Orthorhombic MgHgZn2Te4 from first principles

MgHgZn2Te4 was derived from MgCdZn2Te4 (Amm2; itself made from ZnTe by substitution) by replacing Cd by Hg.

HSE06: hybrid DFT (VASP), gave the structure
r2SCAN: meta-GGA DFT (VASP), relaxed for itself
PET-MAD-S 1.6: machine-learned potential, relaxed for itself

Computing times, on virtual CPUs of a shared AMD EPYC server
Method | k-points | One run
HSE06 (VASP) | 4×2×2 | 4.7 min on 6 CPUs
r2SCAN (VASP) | 6×4×4 | 6.2 min on 2 CPUs
LAK (VASP) | 6×4×4 | 15 min on 1 CPU
ωB97X (VASP) | 3×2×2 | 3.5 min on 4 CPUs
PET-MAD-S 1.6 | n/a | under 1 s on 1 CPU
One run is the wall time to compute the 8-atom cell from scratch, at fixed geometry with those k-points, plus any analysis of its bands, orbitals and charges, which differs between methods. Semilocal runs correct the energies, forces and stresses of HSE06 (VASP) for a coarse k-mesh, and a single run's time leaves them out.

Spin-orbit coupling is left out of the properties listed below, though the crystal holds Hg and Te. The HSE06 k-mesh is coarse, which can put its gap about 0.05 eV off.

Property | HSE06 | r2SCAN | PET-MAD-S 1.6
Band gap (eV) | 1.35 | 0.92 | n/a
Formation energy (eV/atom) | −0.621 | −0.580 | −0.610
Volume per atom (Å³) | 31.67 | 31.47 | 31.41
Bulk modulus (GPa) | n/a | n/a | 42
Harmonic-mean electron mass (m_e) | 0.095 | 0.082 | n/a
Harmonic-mean hole mass (m_e) | 0.21 | 0.18 | n/a

In HSE06 the gap is direct; the valence edge is mainly Te p; the conduction edge is mainly Te s and Hg s. ωB97X typically makes a semiconductor's gap 4.2 eV too wide. The hybrid ωB97X in the program VASP disagrees on the band gap, giving 5.56 eV. Local-orbital PBEsol in the program GPAW disagrees on the band gap, giving 0.48 eV.

At 0 K, PET-MAD-S 1.6 finds no imaginary vibration in a supercell of 16 atoms.

The crystal is orthorhombic (Amm2). Its primitive cell in fractional coordinates:
a, b, c = 4.465, 7.775, 7.775 Å; α, β, γ = 69.85°, 90°, 90°
Mg 0 0.2483 0.2483
Zn 0.5 0.2492 0.7506
Zn 0.5 0.7506 0.2492
Hg 0 0.7512 0.7512
Te 0 0.1377 0.6295
Te 0 0.6295 0.1377
Te 0.5 0.6158 0.6158
Te 0.5 0.1178 0.1178

Mg has 4 Te at 2.78 to 2.79 Å; Zn has 4 Te at 2.68 Å; Hg has 4 Te at 2.82 Å.